Computed properties of PbZnPF (P4/nmm)

The starting structure is that of BaCdPF (P4/nmm), with Ba replaced by Pb and Cd replaced by Zn.

GPAW relaxed the cell in PBEsol, with GPAW's PBE PAW data sets, plane waves to 600 eV, Gaussian smearing of 0.02 eV. That geometry also served for the hybrid HSE06@PBE (GPAW) and GLLB-SC (GPAW). A copy was also relaxed with the machine-learned potential SevenNet-l3i5.

Computing times, on virtual CPUs of a shared server
Method | k-points | One run
PBEsol (GPAW) | 7×7×3 | 7 min on 2 CPUs
GLLB-SC (GPAW) | 7×7×3 | 1.8 min on 2 CPUs
HSE06@PBE (GPAW) | 4×4×2 | 6.5 min on 2 CPUs
SevenNet-l3i5 | n/a | under 1 s on 1 CPU
One run is the wall time to compute the 8-atom cell from scratch, at fixed geometry with those k-points, plus any analysis of its bands, orbitals and charges, which differs between methods.

Spin-orbit coupling is left out of the properties listed below, though the crystal holds Pb. The formation energy's elemental references include orthorhombic P.

Tetragonal, P4/nmm (No. 129, origin choice 1), with a = 3.954 Å, c = 9.069 Å
F 2a (0, 0, 0)
P 2c (0, 1/2, 0.337)
Zn 2b (0, 0, 1/2)
Pb 2c (1/2, 0, 0.170)

Pb has 4 F at 2.51 Å.

Property | Method and value
Band gap (eV) | PBEsol gives 0.14, HSE06@PBE gives 0.69, GLLB-SC gives 0.78
Formation energy (eV/atom) | PBEsol gives −0.902, SevenNet-l3i5 gives −0.946
Volume per atom (Å³) | PBEsol gives 17.73, SevenNet-l3i5 gives 18.17
Bulk modulus (GPa) | SevenNet-l3i5 gives 68

At 0 K, SevenNet-l3i5 finds no imaginary vibration in a supercell of 32 atoms.